Relaxed structures: HfZr2SnSe8

In HfZr2SnSe8, one Sn atom in 4 was replaced by V, Ga or Pb. All runs used one cell of 48 atoms, in which the atoms and the lattice relaxed.

HfZr2SnSe8 (P-3m1), relaxed in r2SCAN+rVV10:
{"group": "P-3m1", "cell": {"a": 3.793, "c": 24.779}, "sites": [["Hf", "1a", 0, 0, 0], ["Se", "2d", "1/3", "2/3", 0.0622], ["Se", "2d", "1/3", "2/3", 0.3124], ["Se", "2d", "1/3", "2/3", 0.564], ["Se", "2d", "1/3", "2/3", 0.814], ["Sn", "1b", 0, 0, 0.5], ["Zr", "2c", 0, 0, 0.2492]]}

V substituting for Sn in HfZr2SnSe8 (P-3m1), 1 in 4, spin-polarized, relaxed in r2SCAN+D3(BJ):
{"group": "P-3m1", "cell": {"a": 7.557, "c": 24.514}, "sites": [["Hf", "1a", 0, 0, 0], ["Hf", "3e", 0, 0.5, 0], ["Se", "2d", "1/3", "2/3", 0.187], ["Se", "2d", "1/3", "2/3", 0.4352], ["Se", "2d", "1/3", "2/3", 0.6849], ["Se", "2d", "1/3", "2/3", 0.937], ["Se", "6i", 0.1581, 0.3161, 0.5615], ["Se", "6i", 0.1662, 0.3325, 0.3147], ["Se", "6i", "1/6", "1/3", 0.063], ["Se", "6i", 0.1669, 0.3339, 0.8132], ["Sn", "3f", 0, 0.5, 0.5], ["V", "1b", 0, 0, 0.5], ["Zr", "2c", 0, 0, 0.2504], ["Zr", "6i", 0.0001, 0.5001, 0.7489]]}

V substituting for Sn in HfZr2SnSe8 (P-3m1), 1 in 4, spin-polarized, relaxed in rVV10:
{"group": "P-3m1", "cell": {"a": 7.661, "c": 24.496}, "sites": [["Hf", "1a", 0, 0, 0], ["Hf", "3e", 0, 0.5, 0], ["Se", "2d", "1/3", "2/3", 0.1861], ["Se", "2d", "1/3", "2/3", 0.4329], ["Se", "2d", "1/3", "2/3", 0.6836], ["Se", "2d", "1/3", "2/3", 0.9359], ["Se", "6i", 0.1549, 0.3097, 0.5632], ["Se", "6i", 0.1661, 0.3322, 0.3157], ["Se", "6i", 0.1667, 0.3333, 0.0641], ["Se", "6i", 0.1671, 0.3342, 0.8142], ["Sn", "3f", 0, 0.5, 0.5], ["V", "1b", 0, 0, 0.5], ["Zr", "2c", 0, 0, 0.2501], ["Zr", "6i", 0.0001, 0.5001, 0.7488]]}

V substituting for Sn in HfZr2SnSe8 (P-3m1), 1 in 4, spin-polarized, relaxed in r2SCAN+rVV10:
{"group": "P-3m1", "cell": {"a": 7.562, "c": 24.559}, "sites": [["Hf", "1a", 0, 0, 0], ["Hf", "3e", 0, 0.5, 0], ["Se", "2d", "1/3", "2/3", 0.1869], ["Se", "2d", "1/3", "2/3", 0.4352], ["Se", "2d", "1/3", "2/3", 0.6851], ["Se", "2d", "1/3", "2/3", 0.9371], ["Se", "6i", 0.158, 0.3161, 0.5615], ["Se", "6i", 0.1662, 0.3325, 0.3146], ["Se", "6i", "1/6", 0.3333, 0.0629], ["Se", "6i", 0.167, 0.3339, 0.8133], ["Sn", "3f", 0, 0.5, 0.5], ["V", "1b", 0, 0, 0.5], ["Zr", "2c", 0, 0, 0.2503], ["Zr", "6i", 0.0001, 0.5001, 0.7491]]}

Ga substituting for Sn in HfZr2SnSe8 (P-3m1), 1 in 4, spin-polarized, relaxed in r2SCAN+D3(BJ):
{"group": "P-3m1", "cell": {"a": 7.548, "c": 24.643}, "sites": [["Ga", "1b", 0, 0, 0.5], ["Hf", "1a", 0, 0, 0], ["Hf", "3e", 0, 0.5, 0], ["Se", "2d", "1/3", "2/3", 0.186], ["Se", "2d", "1/3", "2/3", 0.4351], ["Se", "2d", "1/3", "2/3", 0.6864], ["Se", "2d", "1/3", "2/3", 0.9373], ["Se", "6i", 0.1623, 0.3246, 0.5627], ["Se", "6i", 0.1665, 0.333, 0.3134], ["Se", "6i", 0.1667, 0.3333, 0.0627], ["Se", "6i", 0.1667, 0.3335, 0.8141], ["Sn", "3f", 0, 0.5, 0.5], ["Zr", "2c", 0, 0, 0.2497], ["Zr", "6i", 0.0002, 0.5001, 0.7501]]}

Ga substituting for Sn in HfZr2SnSe8 (P-3m1), 1 in 4, spin-polarized, relaxed in rVV10:
{"group": "P-3m1", "cell": {"a": 7.653, "c": 24.619}, "sites": [["Ga", "1b", 0, 0, 0.5], ["Hf", "1a", 0, 0, 0], ["Hf", "3e", 0, 0.5, 0], ["Se", "2d", "1/3", "2/3", 0.1849], ["Se", "2d", "1/3", "2/3", 0.4329], ["Se", "2d", "1/3", "2/3", 0.6854], ["Se", "2d", "1/3", "2/3", 0.9361], ["Se", "6i", 0.162, 0.324, 0.5649], ["Se", "6i", 0.1665, 0.333, 0.3144], ["Se", "6i", 0.1667, 0.3333, 0.0639], ["Se", "6i", 0.1667, 0.3335, 0.8152], ["Sn", "3f", 0, 0.5, 0.5], ["Zr", "2c", 0, 0, 0.2496], ["Zr", "6i", 0.0003, 0.5001, 0.7502]]}

Ga substituting for Sn in HfZr2SnSe8 (P-3m1), 1 in 4, spin-polarized, relaxed in r2SCAN+rVV10:
{"group": "P-3m1", "cell": {"a": 7.553, "c": 24.672}, "sites": [["Ga", "1b", 0, 0, 0.5], ["Hf", "1a", 0, 0, 0], ["Hf", "3e", 0, 0.5, 0], ["Se", "2d", "1/3", "2/3", 0.1859], ["Se", "2d", "1/3", "2/3", 0.435], ["Se", "2d", "1/3", "2/3", 0.6866], ["Se", "2d", "1/3", "2/3", 0.9373], ["Se", "6i", 0.1623, 0.3246, 0.5627], ["Se", "6i", 0.1665, 0.3331, 0.3133], ["Se", "6i", 0.1667, 0.3333, 0.0627], ["Se", "6i", 0.1667, 0.3335, 0.8142], ["Sn", "3f", 0, 0.5, 0.5], ["Zr", "2c", 0, 0, 0.2496], ["Zr", "6i", 0.0002, 0.5001, 0.7502]]}

Pb substituting for Sn in HfZr2SnSe8 (P-3m1), 1 in 4, relaxed in r2SCAN+D3(BJ):
{"group": "P-3m1", "cell": {"a": 7.598, "c": 24.752}, "sites": [["Hf", "1a", 0, 0, 0], ["Hf", "3e", 0, 0.5, 0], ["Pb", "1b", 0, 0, 0.5], ["Se", "2d", "1/3", "2/3", 0.1859], ["Se", "2d", "1/3", "2/3", 0.4357], ["Se", "2d", "1/3", "2/3", 0.6881], ["Se", "2d", "1/3", "2/3", 0.938], ["Se", "6i", 0.1666, 0.3332, 0.8141], ["Se", "6i", 0.1667, 0.3333, 0.062], ["Se", "6i", 0.1667, 0.3335, 0.3121], ["Se", "6i", 0.1716, 0.3431, 0.5653], ["Sn", "3f", 0, 0.5, 0.5], ["Zr", "2c", 0, 0, 0.249], ["Zr", "6i", 0.0001, 0.5, 0.2489]]}

Pb substituting for Sn in HfZr2SnSe8 (P-3m1), 1 in 4, relaxed in rVV10:
{"group": "P-3m1", "cell": {"a": 7.707, "c": 24.613}, "sites": [["Hf", "1a", 0, 0, 0], ["Hf", "3e", 0, 0.5, 0], ["Pb", "1b", 0, 0, 0.5], ["Se", "2d", "1/3", "2/3", 0.184], ["Se", "2d", "1/3", "2/3", 0.4333], ["Se", "2d", "1/3", "2/3", 0.6877], ["Se", "2d", "1/3", "2/3", 0.9366], ["Se", "6i", 0.1663, 0.3325, 0.8156], ["Se", "6i", 0.1667, 0.3333, 0.0634], ["Se", "6i", 0.167, 0.3339, 0.3131], ["Se", "6i", 0.1731, 0.3462, 0.5677], ["Sn", "3f", 0, 0.5, 0.5], ["Zr", "2c", 0, 0, 0.2491], ["Zr", "6i", 0.0001, 0.5, 0.2485]]}

Pb substituting for Sn in HfZr2SnSe8 (P-3m1), 1 in 4, relaxed in r2SCAN+rVV10:
{"group": "P-3m1", "cell": {"a": 7.601, "c": 24.779}, "sites": [["Hf", "1a", 0, 0, 0], ["Hf", "3e", 0, 0.5, 0], ["Pb", "1b", 0, 0, 0.5], ["Se", "2d", "1/3", "2/3", 0.1858], ["Se", "2d", "1/3", "2/3", 0.4357], ["Se", "2d", "1/3", "2/3", 0.6882], ["Se", "2d", "1/3", "2/3", 0.938], ["Se", "6i", 0.1666, 0.3332, 0.8141], ["Se", "6i", 0.1667, 0.3333, 0.062], ["Se", "6i", 0.1667, 0.3335, 0.312], ["Se", "6i", 0.1716, 0.3431, 0.5653], ["Sn", "3f", 0, 0.5, 0.5], ["Zr", "2c", 0, 0, 0.249], ["Zr", "6i", 0.0001, 0.5, 0.2488]]}
